Relaxed structures: CeCo2Si2

Films of CeCo2Si2 with (100) faces were cut to different thicknesses. Each has the bulk's composition, and bare surfaces. The in-plane lattice was held at the bulk's, and all atoms relaxed.

The (100) surface of CeCo2Si2 (I4/mmm), 3.9 Å film, relaxed in PBEsol:
10
Lattice="9.7271 0 0 0 3.8814 0 0 0 14.9407" pbc="T T F"
Si 1.319 1.941 6.14
Si 8.408 1.941 6.14
Co 2.001 0 6.929
Co 7.726 0 6.929
Ce 4.864 1.941 7.059
Ce 0 0 7.882
Co 2.862 1.941 8.012
Co 6.865 1.941 8.012
Si 3.545 0 8.8
Si 6.183 0 8.8

The (100) surface of CeCo2Si2 (I4/mmm), 5.8 Å film, relaxed in PBEsol:
15
Lattice="9.7271 0 0 0 3.8814 0 0 0 16.8814" pbc="T T F"
Ce 4.864 1.941 6.431
Si 1.363 1.941 6.45
Si 8.364 1.941 6.45
Co 2.428 0 6.667
Co 7.299 0 6.667
Ce 0 0 8.441
Si 3.665 0 8.441
Si 6.062 0 8.441
Co 2.513 1.941 8.441
Co 7.214 1.941 8.441
Co 2.428 0 10.214
Co 7.299 0 10.214
Si 1.363 1.941 10.431
Si 8.364 1.941 10.431
Ce 4.864 1.941 10.451

The (100) surface of CeCo2Si2 (I4/mmm), 7.8 Å film, relaxed in PBEsol:
20
Lattice="9.7271 0 0 0 3.8814 0 0 0 18.8221" pbc="T T F"
Si 1.655 1.941 6.34
Si 8.072 1.941 6.34
Ce 4.864 1.941 6.473
Co 2.644 0 6.721
Co 7.083 0 6.721
Ce 0 0 8.066
Co 2.553 1.941 8.452
Co 7.174 1.941 8.452
Si 3.674 0 8.65
Si 6.053 0 8.65
Si 1.189 1.941 10.172
Si 8.538 1.941 10.172
Co 2.311 0 10.37
Co 7.417 0 10.37
Ce 4.864 1.941 10.756
Co 2.22 1.941 12.101
Co 7.508 1.941 12.101
Ce 0 0 12.349
Si 3.209 0 12.482
Si 6.518 0 12.482
